Computed properties of Hf2Zr2VSi5 (R-3m)

Hf2Zr2VSi5 was modelled from Hf2Zr2VC5 (R-3m; itself made from Zr4WC5 by substitution) by replacing C by Si.

PBE: plane-wave DFT (VASP), gave the structure
PET-OMAD-S: machine-learned potential, relaxed for itself

Computing times, on virtual CPUs of a shared server
Method | k-points | One run
PBE (VASP) | 9×9×9 | 2.7 min on 8 CPUs
r2SCAN (VASP) | 9×9×9 | 10 min on 4 CPUs
PET-OMAD-S | n/a | under 1 s on 1 CPU
One run is the wall time to compute the 10-atom cell from scratch, at fixed geometry with those k-points, plus any analysis of its bands, orbitals and charges, which differs between methods.

A machine-learned potential finds that this structure, once disturbed, distorts and gains at least 20 meV per atom. The density of states is a broadened average over interpolated bands, and can be 20% or more from the value at the Fermi level itself.

Property | Method and value
Formation energy (eV/atom) | PBE gives −0.507, PET-OMAD-S gives −0.558
Volume per atom (Å³) | PBE gives 18.32, PET-OMAD-S gives 17.73
Bulk modulus (GPa) | PET-OMAD-S gives 124
Density of states at E_F (states/eV per atom) | PBE gives 0.46

It has no band gap in PBE.

At 0 K, PET-OMAD-S finds it unstable, with imaginary vibration in a supercell of 40 atoms (down to 170i cm⁻¹).

The crystal is trigonal (R-3m). Its primitive cell in JSON:
{"lattice_angstrom": [[3.8074, 0.0, 0.0], [1.9037, 3.2973, 0.0], [-1.9037, -1.0991, 14.5961]], "species": ["Si", "Si", "Si", "Si", "Si", "V", "Zr", "Zr", "Hf", "Hf"], "fractional": [[0.5971, 0.5971, 0.7912], [0.4029, 0.4029, 0.2088], [0.0, 0.0, 0.0], [0.1923, 0.1923, 0.5768], [0.8077, 0.8077, 0.4232], [0.5, 0.5, 0.5], [0.1048, 0.1048, 0.3143], [0.8952, 0.8952, 0.6857], [0.7015, 0.7015, 0.1044], [0.2985, 0.2985, 0.8956]]}